Relaxed structures: TiOsAl2

In TiOsAl2, every Al atom was replaced by Ga, In or Tl. Each began in the structure of TiOsAl2, and the atoms and the lattice relaxed within its symmetry.

TiOsAl2 (F-43m), relaxed in PBEsol (Quantum ESPRESSO):
{"group": "F-43m", "cell": {"a": 6.105}, "sites": [["Al", "4b", 0, 0, 0.5], ["Al", "4d", 0.25, 0.25, 0.75], ["Os", "4c", 0.25, 0.25, 0.25], ["Ti", "4a", 0, 0, 0]]}

TiOsAl2 (F-43m), relaxed in BEEF-vdW (VASP):
{"group": "F-43m", "cell": {"a": 6.156}, "sites": [["Al", "4b", 0, 0, 0.5], ["Al", "4d", 0.25, 0.25, 0.75], ["Os", "4c", 0.25, 0.25, 0.25], ["Ti", "4a", 0, 0, 0]]}

TiOsAl2 (F-43m), relaxed in LAK (VASP):
{"group": "F-43m", "cell": {"a": 6.157}, "sites": [["Al", "4b", 0, 0, 0.5], ["Al", "4d", 0.25, 0.25, 0.75], ["Os", "4c", 0.25, 0.25, 0.25], ["Ti", "4a", 0, 0, 0]]}

TiOsAl2 (F-43m), relaxed in CAM-B3LYP (VASP):
{"group": "F-43m", "cell": {"a": 6.092}, "sites": [["Al", "4b", 0, 0, 0.5], ["Al", "4d", 0.25, 0.25, 0.75], ["Os", "4c", 0.25, 0.25, 0.25], ["Ti", "4a", 0, 0, 0]]}

TiOsGa2 (F-43m), unstable to distortion according to a learned potential, relaxed in PBEsol (Quantum ESPRESSO):
{"group": "F-43m", "cell": {"a": 6.128}, "sites": [["Ga", "4b", 0, 0, 0.5], ["Ga", "4d", 0.25, 0.25, 0.75], ["Os", "4c", 0.25, 0.25, 0.25], ["Ti", "4a", 0, 0, 0]]}

TiOsGa2 (F-43m), unstable to distortion according to a learned potential, relaxed in BEEF-vdW (VASP):
{"group": "F-43m", "cell": {"a": 6.21}, "sites": [["Ga", "4b", 0, 0, 0.5], ["Ga", "4d", 0.25, 0.25, 0.75], ["Os", "4c", 0.25, 0.25, 0.25], ["Ti", "4a", 0, 0, 0]]}

TiOsGa2 (F-43m), unstable to distortion according to a learned potential, relaxed in LAK (VASP):
{"group": "F-43m", "cell": {"a": 6.202}, "sites": [["Ga", "4b", 0, 0, 0.5], ["Ga", "4d", 0.25, 0.25, 0.75], ["Os", "4c", 0.25, 0.25, 0.25], ["Ti", "4a", 0, 0, 0]]}

TiOsIn2 (F-43m), unstable to distortion according to a learned potential, relaxed in PBEsol (Quantum ESPRESSO):
{"group": "F-43m", "cell": {"a": 6.516}, "sites": [["In", "4b", 0, 0, 0.5], ["In", "4d", 0.25, 0.25, 0.75], ["Os", "4c", 0.25, 0.25, 0.25], ["Ti", "4a", 0, 0, 0]]}

TiOsIn2 (F-43m), unstable to distortion according to a learned potential, relaxed in BEEF-vdW (VASP):
{"group": "F-43m", "cell": {"a": 6.62}, "sites": [["In", "4b", 0, 0, 0.5], ["In", "4d", 0.25, 0.25, 0.75], ["Os", "4c", 0.25, 0.25, 0.25], ["Ti", "4a", 0, 0, 0]]}

TiOsIn2 (F-43m), unstable to distortion according to a learned potential, relaxed in LAK (VASP):
{"group": "F-43m", "cell": {"a": 6.635}, "sites": [["In", "4b", 0, 0, 0.5], ["In", "4d", 0.25, 0.25, 0.75], ["Os", "4c", 0.25, 0.25, 0.25], ["Ti", "4a", 0, 0, 0]]}

TiOsIn2 (F-43m), unstable to distortion according to a learned potential, relaxed in CAM-B3LYP (VASP):
{"group": "F-43m", "cell": {"a": 6.508}, "sites": [["In", "4b", 0, 0, 0.5], ["In", "4d", 0.25, 0.25, 0.75], ["Os", "4c", 0.25, 0.25, 0.25], ["Ti", "4a", 0, 0, 0]]}

TiOsTl2 (F-43m), unstable to distortion according to a learned potential, relaxed in PBEsol (Quantum ESPRESSO):
{"group": "F-43m", "cell": {"a": 6.691}, "sites": [["Os", "4c", 0.25, 0.25, 0.25], ["Ti", "4a", 0, 0, 0], ["Tl", "4b", 0, 0, 0.5], ["Tl", "4d", 0.25, 0.25, 0.75]]}

TiOsTl2 (F-43m), unstable to distortion according to a learned potential, relaxed in BEEF-vdW (VASP):
{"group": "F-43m", "cell": {"a": 6.843}, "sites": [["Os", "4c", 0.25, 0.25, 0.25], ["Ti", "4a", 0, 0, 0], ["Tl", "4b", 0, 0, 0.5], ["Tl", "4d", 0.25, 0.25, 0.75]]}

TiOsTl2 (F-43m), unstable to distortion according to a learned potential, relaxed in LAK (VASP):
{"group": "F-43m", "cell": {"a": 6.883}, "sites": [["Os", "4c", 0.25, 0.25, 0.25], ["Ti", "4a", 0, 0, 0], ["Tl", "4b", 0, 0, 0.5], ["Tl", "4d", 0.25, 0.25, 0.75]]}

TiOsGa2 (F-43m), held on the lattice of TiOsAl2, relaxed in r2SCAN (VASP):
{"group": "F-43m", "cell": {"a": 6.123}, "sites": [["Ga", "4b", 0, 0, 0.5], ["Ga", "4d", 0.25, 0.25, 0.75], ["Os", "4c", 0.25, 0.25, 0.25], ["Ti", "4a", 0, 0, 0]]}

TiOsGa2 (F-43m), held on the lattice of TiOsAl2, relaxed in PBEsol (Quantum ESPRESSO):
{"group": "F-43m", "cell": {"a": 6.105}, "sites": [["Ga", "4b", 0, 0, 0.5], ["Ga", "4d", 0.25, 0.25, 0.75], ["Os", "4c", 0.25, 0.25, 0.25], ["Ti", "4a", 0, 0, 0]]}

TiOsGa2 (F-43m), held on the lattice of TiOsAl2, relaxed in BEEF-vdW (VASP):
{"group": "F-43m", "cell": {"a": 6.156}, "sites": [["Ga", "4b", 0, 0, 0.5], ["Ga", "4d", 0.25, 0.25, 0.75], ["Os", "4c", 0.25, 0.25, 0.25], ["Ti", "4a", 0, 0, 0]]}

TiOsGa2 (F-43m), held on the lattice of TiOsAl2, relaxed in LAK (VASP):
{"group": "F-43m", "cell": {"a": 6.157}, "sites": [["Ga", "4b", 0, 0, 0.5], ["Ga", "4d", 0.25, 0.25, 0.75], ["Os", "4c", 0.25, 0.25, 0.25], ["Ti", "4a", 0, 0, 0]]}
